Computed properties of HfZrTiPtS8 (P2/m)

HfZrTiPtS8 was built from Zr2TiPtS8 (P2/m; itself made from ZrTiS4 by substitution) by replacing 50% of the Zr by Hf in an ordered pattern.

Method
We optimised the atoms and lattice with plane-wave HSE06+D3 in VASP, keeping the symmetry. For comparison we relaxed it with r2SCAN+D3(BJ) (VASP).

Computing times, on virtual CPUs of a shared Intel Xeon server
Method | k-points | One run
HSE06+D3 (VASP) | 2×4×1 | 5.2 min on 8 CPUs
r2SCAN+D3(BJ) (VASP) | 4×7×2 | 3.7 min on 2 CPUs
MS-PBEl (VASP) | 4×7×2 | 6.8 min on 1 CPU
r2SCAN+rVV10 (VASP) | 4×7×2 | 3.1 min on 6 CPUs
PBEsol0 (VASP) | 2×4×1 | 4.1 min on 4 CPUs
One run is the wall time to compute the 12-atom cell from scratch, at fixed geometry with those k-points, plus any analysis of its bands, orbitals and charges, which differs between methods. Semilocal runs correct the energies, forces and stresses of HSE06+D3 (VASP) for a coarse k-mesh, and a single run's time leaves them out.

A machine-learned potential finds that this structure, once disturbed, distorts and gains at least 7 meV per atom. Spin-orbit coupling is left out of the properties listed below, though the crystal holds Pt. The formation energy's elemental references include the S8 molecule. Optical values are for the mean permittivity over polarisations, from direct transitions, broadened by 0.1 eV or more, and lack excitons, local fields and phonons. They have a k-mesh of their own (6×10×4), which can leave them a few per cent off. For HSE06+D3 they come from its own bands, often on a coarser mesh. The onset of absorption is not the band gap. In tests on known crystals, it was typically 23% too low in PBEsol and 8% too low in r2SCAN, but 9% too high with the hybrid HSE06. HSE06+D3 (VASP): In tests on layered crystals, this functional mostly had a layer's own lattice within 1%, but put the layers 2 to 3% too far apart. The HSE06+D3 k-mesh is coarse, which can put its gap about 0.1 eV off.

Properties
Property | Method and value
Band gap (eV) | HSE06+D3 gives 1.34, r2SCAN+D3(BJ) gives 0.64
Formation energy (eV/atom) | r2SCAN+D3(BJ) gives −1.401
Volume per atom (Å³) | HSE06+D3 gives 21.06, r2SCAN+D3(BJ) gives 20.76
Onset of strong absorption (10 per μm), in eV | HSE06+D3 gives 1.88, r2SCAN+D3(BJ) gives 1.31

In HSE06+D3 the gap is indirect. The hybrid PBEsol0 in the program VASP disagrees on the band gap, giving 2.00 eV.

Stability
At 0 K, the machine-learned potential MACE-MPA-0+D3(BJ) finds it unstable, with imaginary vibration at the zone centre (down to 79i cm⁻¹).

Structure
{"space_group": "P2/m (No. 10)", "abc_angstrom": [6.119, 3.551, 11.629], "angles": [90, 90.23, 90], "sites": [["S", "2n", 0.1716, 0.5, 0.1136], ["S", "2n", 0.1644, 0.5, 0.6273], ["S", "2m", 0.33, 0, 0.373], ["S", "2m", 0.6586, 0, 0.1099], ["Ti", "1a", 0, 0, 0], ["Hf", "1c", 0, 0, 0.5], ["Zr", "1h", 0.5, 0.5, 0.5], ["Pt", "1e", 0.5, 0.5, 0]]}